Relaxed structures: Sc4GeN3

The amount of Sn in Sc4GeN3 was varied, by putting it in place of one Ge atom in cells of 48 and 32 atoms. In each cell the atoms and the lattice relaxed.

Sc4GeN3 (P63/mmc), relaxed in PBEsol:
{"group": "P6_3/mmc", "cell": {"a": 3.184, "c": 23.776}, "sites": [["Ge", "2c", "1/3", "2/3", 0.25], ["N", "2a", 0, 0, 0], ["N", "4f", "1/3", "2/3", 0.6103], ["Sc", "4e", 0, 0, 0.1578], ["Sc", "4f", "1/3", "2/3", 0.0525]]}

Sc4GeN3 (P63/mmc), relaxed in r2SCAN+SOC:
{"group": "P6_3/mmc", "cell": {"a": 3.211, "c": 23.878}, "sites": [["Ge", "2c", "1/3", "2/3", 0.25], ["N", "2a", 0, 0, 0], ["N", "4f", "1/3", "2/3", 0.6106], ["Sc", "4e", 0, 0, 0.1582], ["Sc", "4f", "1/3", "2/3", 0.0527]]}

Sc4GeN3 (P63/mmc), relaxed in HSE06:
{"group": "P6_3/mmc", "cell": {"a": 3.201, "c": 23.891}, "sites": [["Ge", "2c", "1/3", "2/3", 0.25], ["N", "2a", 0, 0, 0], ["N", "4f", "1/3", "2/3", 0.6105], ["Sc", "4e", 0, 0, 0.1576], ["Sc", "4f", "1/3", "2/3", 0.0524]]}

Sn substituting for Ge in Sc4GeN3 (P63/mmc), 16.7% Sn, relaxed in r2SCAN:
{"group": "P-62m", "cell": {"a": 5.57, "c": 24.029}, "sites": [["Ge", "2c", "1/3", "2/3", 0], ["Ge", "3g", 0, 0.6661, 0.5], ["N", "2e", 0, 0, 0.3617], ["N", "4h", "1/3", "2/3", 0.3617], ["N", "6i", 0, 0.3333, 0.252], ["N", "6i", 0, 0.6671, 0.1421], ["Sc", "2e", 0, 0, 0.1997], ["Sc", "4h", "1/3", "2/3", 0.1999], ["Sc", "6i", 0, 0.3333, 0.4094], ["Sc", "6i", 0, 0.3367, 0.0951], ["Sc", "6i", 0, 0.6667, 0.3045], ["Sn", "1a", 0, 0, 0]]}

Sn substituting for Ge in Sc4GeN3 (P63/mmc), 16.7% Sn, relaxed in PBEsol:
{"group": "P-62m", "cell": {"a": 5.52, "c": 23.968}, "sites": [["Ge", "2d", "1/3", "2/3", 0.5], ["Ge", "3f", 0, 0.3333, 0], ["N", "2e", 0, 0, 0.1387], ["N", "4h", "1/3", "2/3", 0.1386], ["N", "6i", 0, 0.3328, 0.3577], ["N", "6i", 0, 0.6666, 0.2481], ["Sc", "2e", 0, 0, 0.3001], ["Sc", "4h", "1/3", "2/3", 0.2999], ["Sc", "6i", 0, 0.3333, 0.196], ["Sc", "6i", 0, 0.6636, 0.404], ["Sc", "6i", 0, 0.6666, 0.0918], ["Sn", "1b", 0, 0, 0.5]]}

Sn substituting for Ge in Sc4GeN3 (P63/mmc), 16.7% Sn, relaxed in r2SCAN+SOC:
{"group": "P-62m", "cell": {"a": 5.57, "c": 24.026}, "sites": [["Ge", "2d", "1/3", "2/3", 0.5], ["Ge", "3f", 0, 0.335, 0], ["N", "2e", 0, 0, 0.1383], ["N", "4h", "1/3", "2/3", 0.1383], ["N", "6i", 0, 0.3329, 0.3579], ["N", "6i", 0, 0.6667, 0.248], ["Sc", "2e", 0, 0, 0.3003], ["Sc", "4h", "1/3", "2/3", 0.3001], ["Sc", "6i", 0, 0.3333, 0.1955], ["Sc", "6i", 0, 0.6634, 0.4049], ["Sc", "6i", 0, 0.6667, 0.0906], ["Sn", "1b", 0, 0, 0.5]]}

Sn substituting for Ge in Sc4GeN3 (P63/mmc), 16.7% Sn, relaxed in HSE06:
{"group": "P-62m", "cell": {"a": 5.556, "c": 23.993}, "sites": [["Ge", "2c", "1/3", "2/3", 0], ["Ge", "3g", 0, 0.6604, 0.5], ["N", "2e", 0, 0, 0.3616], ["N", "4h", "1/3", "2/3", 0.3616], ["N", "6i", 0, 0.3333, 0.2519], ["N", "6i", 0, 0.6669, 0.1421], ["Sc", "2e", 0, 0, 0.1996], ["Sc", "4h", "1/3", "2/3", 0.1999], ["Sc", "6i", 0, 0.333, 0.4092], ["Sc", "6i", 0, 0.3364, 0.0951], ["Sc", "6i", 0, 0.6666, 0.3043], ["Sn", "1a", 0, 0, 0]]}

Sn substituting for Ge in Sc4GeN3 (P63/mmc), 25% Sn, relaxed in r2SCAN:
{"group": "P-6m2", "cell": {"a": 3.219, "c": 48.198}, "sites": [["Ge", "1b", 0, 0, 0.5], ["Ge", "2h", "1/3", "2/3", 0.2525], ["N", "2g", 0, 0, 0.1836], ["N", "2g", 0, 0, 0.3215], ["N", "2h", "1/3", "2/3", 0.0739], ["N", "2h", "1/3", "2/3", 0.431], ["N", "2i", "2/3", "1/3", 0.1288], ["N", "2i", "2/3", "1/3", 0.3763], ["Sc", "2g", 0, 0, 0.1029], ["Sc", "2g", 0, 0, 0.4023], ["Sc", "2h", "1/3", "2/3", 0.1549], ["Sc", "2h", "1/3", "2/3", 0.3502], ["Sc", "2i", "2/3", "1/3", 0.0509], ["Sc", "2i", "2/3", "1/3", 0.2071], ["Sc", "2i", "2/3", "1/3", 0.298], ["Sc", "2i", "2/3", "1/3", 0.4546], ["Sn", "1a", 0, 0, 0]]}

Sn substituting for Ge in Sc4GeN3 (P63/mmc), 25% Sn, relaxed in PBEsol:
{"group": "P-6m2", "cell": {"a": 3.191, "c": 47.969}, "sites": [["Ge", "1b", 0, 0, 0.5], ["Ge", "2h", "1/3", "2/3", 0.2525], ["N", "2g", 0, 0, 0.1834], ["N", "2g", 0, 0, 0.3216], ["N", "2h", "1/3", "2/3", 0.0739], ["N", "2h", "1/3", "2/3", 0.4309], ["N", "2i", "2/3", "1/3", 0.1287], ["N", "2i", "2/3", "1/3", 0.3762], ["Sc", "2g", 0, 0, 0.1029], ["Sc", "2g", 0, 0, 0.4022], ["Sc", "2h", "1/3", "2/3", 0.1547], ["Sc", "2h", "1/3", "2/3", 0.3503], ["Sc", "2i", "2/3", "1/3", 0.051], ["Sc", "2i", "2/3", "1/3", 0.2068], ["Sc", "2i", "2/3", "1/3", 0.2982], ["Sc", "2i", "2/3", "1/3", 0.4543], ["Sn", "1a", 0, 0, 0]]}

Sn substituting for Ge in Sc4GeN3 (P63/mmc), 25% Sn, relaxed in r2SCAN+SOC:
{"group": "P-6m2", "cell": {"a": 3.219, "c": 48.186}, "sites": [["Ge", "1b", 0, 0, 0.5], ["Ge", "2h", "1/3", "2/3", 0.2525], ["N", "2g", 0, 0, 0.1836], ["N", "2g", 0, 0, 0.3215], ["N", "2h", "1/3", "2/3", 0.0739], ["N", "2h", "1/3", "2/3", 0.431], ["N", "2i", "2/3", "1/3", 0.1288], ["N", "2i", "2/3", "1/3", 0.3763], ["Sc", "2g", 0, 0, 0.1029], ["Sc", "2g", 0, 0, 0.4023], ["Sc", "2h", "1/3", "2/3", 0.1549], ["Sc", "2h", "1/3", "2/3", 0.3502], ["Sc", "2i", "2/3", "1/3", 0.0509], ["Sc", "2i", "2/3", "1/3", 0.2071], ["Sc", "2i", "2/3", "1/3", 0.298], ["Sc", "2i", "2/3", "1/3", 0.4546], ["Sn", "1a", 0, 0, 0]]}

Sn substituting for Ge in Sc4GeN3 (P63/mmc), 25% Sn, relaxed in HSE06:
{"group": "P-6m2", "cell": {"a": 3.21, "c": 48.152}, "sites": [["Ge", "1b", 0, 0, 0.5], ["Ge", "2h", "1/3", "2/3", 0.2523], ["N", "2g", 0, 0, 0.1832], ["N", "2g", 0, 0, 0.3214], ["N", "2h", "1/3", "2/3", 0.0737], ["N", "2h", "1/3", "2/3", 0.4309], ["N", "2i", "2/3", "1/3", 0.1285], ["N", "2i", "2/3", "1/3", 0.3762], ["Sc", "2g", 0, 0, 0.1026], ["Sc", "2g", 0, 0, 0.4021], ["Sc", "2h", "1/3", "2/3", 0.1545], ["Sc", "2h", "1/3", "2/3", 0.3502], ["Sc", "2i", "2/3", "1/3", 0.0506], ["Sc", "2i", "2/3", "1/3", 0.2067], ["Sc", "2i", "2/3", "1/3", 0.298], ["Sc", "2i", "2/3", "1/3", 0.4543], ["Sn", "1a", 0, 0, 0]]}
